Relaxed structures: Cu2GeTe3

A uniaxial stress strained Cu2GeTe3 along [001]. Positive strain is tensile. The atoms and the rest of the lattice relaxed, so that the only stress is the imposed one.

Cu2GeTe3 (Imm2), -0.5% uniaxial strain along [001], relaxed in r2SCAN (VASP):
{"group": "Imm2", "cell": {"a": 4.298, "b": 12.664, "c": 5.902}, "sites": [["Cu", "4d", 0, 0.3323, 0.001], ["Ge", "2a", 0, 0, 0.0245], ["Te", "2b", 0, 0.5, 0.2447], ["Te", "4d", 0, 0.1725, 0.2678]]}

Cu2GeTe3 (Imm2), -0.5% uniaxial strain along [001], relaxed in PBEsol (GPAW):
{"group": "Imm2", "cell": {"a": 4.277, "b": 12.568, "c": 5.835}, "sites": [["Cu", "4d", 0, 0.3325, 0.9995], ["Ge", "2a", 0, 0, 0.9763], ["Te", "2b", 0, 0.5, 0.7576], ["Te", "4d", 0, 0.1738, 0.7302]]}

Cu2GeTe3 (Imm2), +0.5% uniaxial strain along [001], relaxed in r2SCAN (VASP):
{"group": "Imm2", "cell": {"a": 4.278, "b": 12.631, "c": 5.961}, "sites": [["Cu", "4d", 0, 0.3323, 0.0012], ["Ge", "2a", 0, 0, 0.025], ["Te", "2b", 0, 0.5, 0.2451], ["Te", "4d", 0, 0.1727, 0.2671]]}

Cu2GeTe3 (Imm2), +0.5% uniaxial strain along [001], relaxed in PBEsol (GPAW):
{"group": "Imm2", "cell": {"a": 4.256, "b": 12.534, "c": 5.893}, "sites": [["Cu", "4d", 0, 0.3325, 0.0008], ["Ge", "2a", 0, 0, 0.0242], ["Te", "2b", 0, 0.5, 0.2427], ["Te", "4d", 0, 0.174, 0.2692]]}

Cu2GeTe3 (Imm2), +1% uniaxial strain along [001], relaxed in r2SCAN (VASP):
{"group": "Imm2", "cell": {"a": 4.268, "b": 12.615, "c": 5.991}, "sites": [["Cu", "4d", 0, 0.3323, 0.0013], ["Ge", "2a", 0, 0, 0.0253], ["Te", "2b", 0, 0.5, 0.2453], ["Te", "4d", 0, 0.1728, 0.2668]]}

Cu2GeTe3 (Imm2), +1% uniaxial strain along [001], relaxed in PBEsol (GPAW):
{"group": "Imm2", "cell": {"a": 4.246, "b": 12.517, "c": 5.923}, "sites": [["Cu", "4d", 0, 0.3325, 0.0009], ["Ge", "2a", 0, 0, 0.0244], ["Te", "2b", 0, 0.5, 0.2428], ["Te", "4d", 0, 0.1741, 0.2688]]}

Cu2GeTe3 (Imm2), +1% uniaxial strain along [001], other dimensions held, relaxed in r2SCAN (VASP):
{"group": "Imm2", "cell": {"a": 4.288, "b": 12.649, "c": 5.991}, "sites": [["Cu", "4d", 0, 0.3323, 0.0011], ["Ge", "2a", 0, 0, 0.0251], ["Te", "2b", 0, 0.5, 0.2455], ["Te", "4d", 0, 0.1727, 0.267]]}

Cu2GeTe3 (Imm2), +1% uniaxial strain along [001], other dimensions held, relaxed in PBEsol (GPAW):
{"group": "Imm2", "cell": {"a": 4.266, "b": 12.551, "c": 5.923}, "sites": [["Cu", "4d", 0, 0.3324, 0.0008], ["Ge", "2a", 0, 0, 0.0241], ["Te", "2b", 0, 0.5, 0.2429], ["Te", "4d", 0, 0.174, 0.2691]]}
